Relaxed structures: CuGaBr4

Biaxial strain was applied to a sheet of CuGaBr4 in its plane. Positive strain is tensile. Only the atoms relaxed in the strained cells.

A sheet of CuGaBr4, unstable to distortion according to a learned potential, relaxed in PBEsol (VASP):
6
Lattice="3.7216 0 0 0 6.4331 0 0 0 15.985" pbc="T T F"
Br 0 4.238 6.49
Br 1.861 1.153 6.609
Ga 1.861 3.195 7.993
Cu 0 6.411 7.993
Br 1.861 5.237 9.377
Br 0 2.151 9.495

A sheet of CuGaBr4, +1% biaxial strain in its plane, relaxed in PBEsol (VASP):
6
Lattice="3.7581 0 0 0 6.4995 0 0 0 15.985" pbc="T T F"
Br 0 4.27 6.497
Br 1.879 1.166 6.63
Ga 1.879 3.228 7.993
Cu 0 6.477 7.993
Br 1.879 5.289 9.355
Br 0 2.186 9.488

A sheet of CuGaBr4, +2% biaxial strain in its plane, relaxed in PBEsol (VASP):
6
Lattice="3.7953 0 0 0 6.5639 0 0 0 15.985" pbc="T T F"
Br 0 4.299 6.503
Br 1.898 1.179 6.651
Ga 1.898 3.26 7.993
Cu 0 6.542 7.993
Br 1.898 5.34 9.334
Br 0 2.22 9.482

A sheet of CuGaBr4, +4% biaxial strain in its plane, relaxed in PBEsol (VASP):
6
Lattice="3.8697 0 0 0 6.6926 0 0 0 15.985" pbc="T T F"
Br 0 4.35 6.512
Br 1.935 1.205 6.698
Ga 1.935 3.324 7.993
Cu 0 6.67 7.993
Br 1.935 5.442 9.287
Br 0 2.297 9.473
